Crystal record: HfNbPt2S8 (P2/m)

HfNbPt2S8 was built from HfZrPt2S8 (P2/m; itself made from ZrS2 by substitution) by replacing Zr by Ti, then replacing Ti by Nb.

Method
The geometry is from rev-vdW-DF2 (VASP, 500 eV cutoff) under symmetry constraints.

Computing times, on virtual CPUs of a shared Intel Xeon server
Method | k-points | One run
rev-vdW-DF2 (VASP) | 4×9×4 | 2.3 min on 6 CPUs
r2SCAN+D3(BJ) (VASP) | 4×9×4 | 3.6 min on 4 CPUs
One run is the wall time to compute the 12-atom cell from scratch, at fixed geometry with those k-points, plus any analysis of its bands, orbitals and charges, which differs between methods.

A machine-learned potential finds that this structure, once disturbed, distorts and gains at least 25 meV per atom. The formation energy's elemental references include the S8 molecule. The density of states is a broadened average over interpolated bands, and can be 20% or more from the value at the Fermi level itself.

Properties
Method | Formation energy (eV/atom) | Volume per atom (Å³) | Density of states within 0.4 eV of E_F (states/eV per atom)
rev-vdW-DF2 | −0.847 | 19.91 | 0.38

It has no band gap in rev-vdW-DF2, and the states at the Fermi level are mainly Nb d, Pt d and S p. The hybrid HSE06+D3(BJ) in the program VASP has no result, as it failed a test of convergence. The tight-binding model GFN1-xTB has no result, as it relaxes the crystal to another structure.

Structure
{"space_group": "P2/m (No. 10)", "abc_angstrom": [8.053, 3.561, 8.337], "angles": [90, 92.26, 90], "sites": [["S", "2n", 0.4524, 0.5, 0.2981], ["S", "2m", 0.2161, 0, 0.5414], ["S", "2m", 0.7223, 0, 0.0395], ["S", "2n", 0.0501, 0.5, 0.2108], ["Nb", "1f", 0, 0.5, 0.5], ["Hf", "1e", 0.5, 0.5, 0], ["Pt", "2m", 0.2524, 0, 0.2518]]}